Relaxed structures: Ir

Biaxial strain was applied to pure Ir in the (111) plane. Positive strain is tensile. The atoms and the rest of the lattice relaxed, so that the only stress is the imposed one.

Ir (Fm-3m), relaxed in vdW-DF2 (VASP):
{"group": "Fm-3m", "cell": {"a": 3.987}, "sites": [["Ir", "4a", 0, 0, 0]]}

Ir (Fm-3m), -1.6% biaxial strain in the (111) plane, relaxed in r2SCAN (our DFT code):
{"group": "R-3m", "cell": {"a": 2.675, "c": 6.721}, "sites": [["Ir", "3a", 0, 0, 0]]}

Ir (Fm-3m), -1.6% biaxial strain in the (111) plane, relaxed in PBEsol (our DFT code):
{"group": "R-3m", "cell": {"a": 2.666, "c": 6.696}, "sites": [["Ir", "3a", 0, 0, 0]]}

Ir (Fm-3m), -1.6% biaxial strain in the (111) plane, relaxed in vdW-DF2 (VASP):
{"group": "R-3m", "cell": {"a": 2.774, "c": 6.97}, "sites": [["Ir", "3a", 0, 0, 0]]}

Ir (Fm-3m), -1.6% biaxial strain in the (111) plane, relaxed in r2SCAN+D3(BJ) (our DFT code):
{"group": "R-3m", "cell": {"a": 2.666, "c": 6.697}, "sites": [["Ir", "3a", 0, 0, 0]]}

Ir (Fm-3m), -1.6% biaxial strain in the (111) plane, relaxed in LDA (SIESTA):
{"group": "R-3m", "cell": {"a": 2.655, "c": 6.667}, "sites": [["Ir", "3a", 0, 0, 0]]}

Ir (Fm-3m), -0.8% biaxial strain in the (111) plane, relaxed in r2SCAN (our DFT code):
{"group": "R-3m", "cell": {"a": 2.697, "c": 6.69}, "sites": [["Ir", "3a", 0, 0, 0]]}

Ir (Fm-3m), -0.8% biaxial strain in the (111) plane, relaxed in PBEsol (our DFT code):
{"group": "R-3m", "cell": {"a": 2.687, "c": 6.666}, "sites": [["Ir", "3a", 0, 0, 0]]}

Ir (Fm-3m), -0.8% biaxial strain in the (111) plane, relaxed in vdW-DF2 (VASP):
{"group": "R-3m", "cell": {"a": 2.796, "c": 6.937}, "sites": [["Ir", "3a", 0, 0, 0]]}

Ir (Fm-3m), -0.8% biaxial strain in the (111) plane, relaxed in r2SCAN+D3(BJ) (our DFT code):
{"group": "R-3m", "cell": {"a": 2.688, "c": 6.667}, "sites": [["Ir", "3a", 0, 0, 0]]}

Ir (Fm-3m), -0.8% biaxial strain in the (111) plane, relaxed in LDA (SIESTA):
{"group": "R-3m", "cell": {"a": 2.676, "c": 6.636}, "sites": [["Ir", "3a", 0, 0, 0]]}

Ir (Fm-3m), +0.8% biaxial strain in the (111) plane, relaxed in r2SCAN (our DFT code):
{"group": "R-3m", "cell": {"a": 2.741, "c": 6.631}, "sites": [["Ir", "3a", 0, 0, 0]]}

Ir (Fm-3m), +0.8% biaxial strain in the (111) plane, relaxed in PBEsol (our DFT code):
{"group": "R-3m", "cell": {"a": 2.731, "c": 6.607}, "sites": [["Ir", "3a", 0, 0, 0]]}

Ir (Fm-3m), +0.8% biaxial strain in the (111) plane, relaxed in vdW-DF2 (VASP):
{"group": "R-3m", "cell": {"a": 2.842, "c": 6.874}, "sites": [["Ir", "3a", 0, 0, 0]]}

Ir (Fm-3m), +0.8% biaxial strain in the (111) plane, relaxed in r2SCAN+D3(BJ) (our DFT code):
{"group": "R-3m", "cell": {"a": 2.731, "c": 6.608}, "sites": [["Ir", "3a", 0, 0, 0]]}

Ir (Fm-3m), +0.8% biaxial strain in the (111) plane, relaxed in LDA (SIESTA):
{"group": "R-3m", "cell": {"a": 2.72, "c": 6.581}, "sites": [["Ir", "3a", 0, 0, 0]]}

Ir (Fm-3m), +1.6% biaxial strain in the (111) plane, relaxed in r2SCAN (our DFT code):
{"group": "R-3m", "cell": {"a": 2.762, "c": 6.603}, "sites": [["Ir", "3a", 0, 0, 0]]}

Ir (Fm-3m), +1.6% biaxial strain in the (111) plane, relaxed in PBEsol (our DFT code):
{"group": "R-3m", "cell": {"a": 2.752, "c": 6.579}, "sites": [["Ir", "3a", 0, 0, 0]]}

Ir (Fm-3m), +1.6% biaxial strain in the (111) plane, relaxed in vdW-DF2 (VASP):
{"group": "R-3m", "cell": {"a": 2.864, "c": 6.844}, "sites": [["Ir", "3a", 0, 0, 0]]}

Ir (Fm-3m), +1.6% biaxial strain in the (111) plane, relaxed in optB86b-vdW (VASP):
{"group": "R-3m", "cell": {"a": 2.774, "c": 6.63}, "sites": [["Ir", "3a", 0, 0, 0]]}

Ir (Fm-3m), +1.6% biaxial strain in the (111) plane, relaxed in r2SCAN+D3(BJ) (our DFT code):
{"group": "R-3m", "cell": {"a": 2.753, "c": 6.58}, "sites": [["Ir", "3a", 0, 0, 0]]}

Ir (Fm-3m), +1.6% biaxial strain in the (111) plane, relaxed in LDA (SIESTA):
{"group": "R-3m", "cell": {"a": 2.741, "c": 6.551}, "sites": [["Ir", "3a", 0, 0, 0]]}

Ir (Fm-3m), +1.6% biaxial strain in the (111) plane, other dimensions held, relaxed in r2SCAN (our DFT code):
{"group": "R-3m", "cell": {"a": 2.762, "c": 6.66}, "sites": [["Ir", "3a", 0, 0, 0]]}

Ir (Fm-3m), +1.6% biaxial strain in the (111) plane, other dimensions held, relaxed in PBEsol (our DFT code):
{"group": "R-3m", "cell": {"a": 2.752, "c": 6.636}, "sites": [["Ir", "3a", 0, 0, 0]]}

Ir (Fm-3m), +1.6% biaxial strain in the (111) plane, other dimensions held, relaxed in vdW-DF2 (VASP):
{"group": "R-3m", "cell": {"a": 2.864, "c": 6.905}, "sites": [["Ir", "3a", 0, 0, 0]]}

Ir (Fm-3m), +1.6% biaxial strain in the (111) plane, other dimensions held, relaxed in r2SCAN+D3(BJ) (our DFT code):
{"group": "R-3m", "cell": {"a": 2.753, "c": 6.637}, "sites": [["Ir", "3a", 0, 0, 0]]}

Ir (Fm-3m), +1.6% biaxial strain in the (111) plane, other dimensions held, relaxed in LDA (SIESTA):
{"group": "R-3m", "cell": {"a": 2.741, "c": 6.609}, "sites": [["Ir", "3a", 0, 0, 0]]}
